Relaxed structures: LiAg2BiCl6

In LiAg2BiCl6, every Ag atom was replaced by Na, K or Au. Each began in the structure of LiAg2BiCl6, and the atoms and the lattice relaxed within its symmetry.

LiAg2BiCl6 (R3), relaxed in r2SCAN+D4:
{"group": "R3", "cell": {"a": 6.802, "c": 17.999}, "sites": [["Ag", "3a", 0, 0, 0.2093], ["Ag", "3a", 0, 0, 0.7101], ["Bi", "3a", 0, 0, 0.5042], ["Cl", "9b", 0.0047, 0.6425, 0.2638], ["Cl", "9b", 0.0158, 0.3083, 0.0922], ["Li", "3a", 0, 0, 0.0001]]}

LiNa2BiCl6 (R3), relaxed in PBEsol:
{"group": "R3", "cell": {"a": 6.873, "c": 18.188}, "sites": [["Bi", "3a", 0, 0, 0.5046], ["Cl", "9b", 0.0103, 0.6373, 0.2653], ["Cl", "9b", 0.0243, 0.3835, 0.761], ["Li", "3a", 0, 0, 0.998], ["Na", "3a", 0, 0, 0.2035], ["Na", "3a", 0, 0, 0.7066]]}

LiAu2BiCl6 (R-3), unstable to distortion according to a learned potential, relaxed in PBEsol:
{"group": "R-3", "cell": {"a": 6.743, "c": 18.142}, "sites": [["Au", "6c", 0, 0, 0.2489], ["Bi", "3a", 0, 0, 0], ["Cl", "18f", 0.0138, 0.3665, 0.2478], ["Li", "3b", 0, 0, 0.5]]}

LiAu2BiCl6 (R-3), unstable to distortion according to a learned potential, relaxed in r2SCAN+D4:
{"group": "R-3", "cell": {"a": 6.792, "c": 18.03}, "sites": [["Au", "6c", 0, 0, 0.2514], ["Bi", "3b", 0, 0, 0.5], ["Cl", "18f", 0.0139, 0.6443, 0.7476], ["Li", "3a", 0, 0, 0]]}

LiK2BiCl6 (R3), held on the lattice of LiAg2BiCl6, relaxed in r2SCAN:
{"group": "R3", "cell": {"a": 6.831, "c": 18.163}, "sites": [["Bi", "3a", 0, 0, 0.4977], ["Cl", "9b", 0.0122, 0.5787, 0.7411], ["Cl", "9b", 0.1045, 0.3518, 0.5825], ["K", "3a", 0, 0, 0.2725], ["K", "3a", 0, 0, 0.7686], ["Li", "3a", 0, 0, 0.9985]]}

LiK2BiCl6 (R3), held on the lattice of LiAg2BiCl6, relaxed in PBEsol:
{"group": "R3", "cell": {"a": 6.741, "c": 17.985}, "sites": [["Bi", "3a", 0, 0, 0.4974], ["Cl", "9b", 0.0136, 0.5815, 0.7402], ["Cl", "9b", 0.1042, 0.3538, 0.5826], ["K", "3a", 0, 0, 0.2735], ["K", "3a", 0, 0, 0.7708], ["Li", "3a", 0, 0, 0.9981]]}
